Relaxed structures: TiNb5C3

In TiNb5C3, every C atom was replaced by B, Si or Ge. Each began in the structure of TiNb5C3, and the atoms and the lattice relaxed within its symmetry.

TiNb5C3 (R3), relaxed in PBEsol:
{"group": "R3", "cell": {"a": 5.356, "c": 14.786}, "sites": [["C", "9b", 0.0015, 0.3342, 0.6674], ["Nb", "3a", 0, 0, 0.4175], ["Nb", "3a", 0, 0, 0.7497], ["Nb", "9b", 0.0003, 0.6655, 0.583], ["Ti", "3a", 0, 0, 0.0815]]}

TiNb5B3 (R3), relaxed in PBEsol:
{"group": "R3", "cell": {"a": 5.459, "c": 14.878}, "sites": [["B", "9b", 0.003, 0.3335, 0.3334], ["Nb", "3a", 0, 0, 0.4218], ["Nb", "3a", 0, 0, 0.7547], ["Nb", "9b", 0.0003, 0.6682, 0.9127], ["Ti", "3a", 0, 0, 0.0851]]}

TiNb5Si3 (R3), relaxed in PBEsol:
{"group": "R3", "cell": {"a": 5.749, "c": 16.11}, "sites": [["Nb", "3a", 0, 0, 0.2312], ["Nb", "3a", 0, 0, 0.5647], ["Nb", "9b", 0.0019, 0.6668, 0.1023], ["Si", "9b", 0.0034, 0.3365, 0.6666], ["Ti", "3a", 0, 0, 0.8971]]}

TiNb5B3 (R3), held on the lattice of TiNb5C3, relaxed in r2SCAN:
{"group": "R3", "cell": {"a": 5.398, "c": 14.896}, "sites": [["B", "9b", 0.0029, 0.3337, 0.3335], ["Nb", "3a", 0, 0, 0.4222], ["Nb", "3a", 0, 0, 0.7551], ["Nb", "9b", 0.0003, 0.6658, 0.5789], ["Ti", "3a", 0, 0, 0.0855]]}

TiNb5B3 (R3), held on the lattice of TiNb5C3, relaxed in PBEsol:
{"group": "R3", "cell": {"a": 5.356, "c": 14.786}, "sites": [["B", "9b", 0.0003, 0.3356, 0.9998], ["Nb", "3a", 0, 0, 0.2445], ["Nb", "3a", 0, 0, 0.5774], ["Nb", "9b", 0.0012, 0.6676, 0.7549], ["Ti", "3a", 0, 0, 0.9141]]}
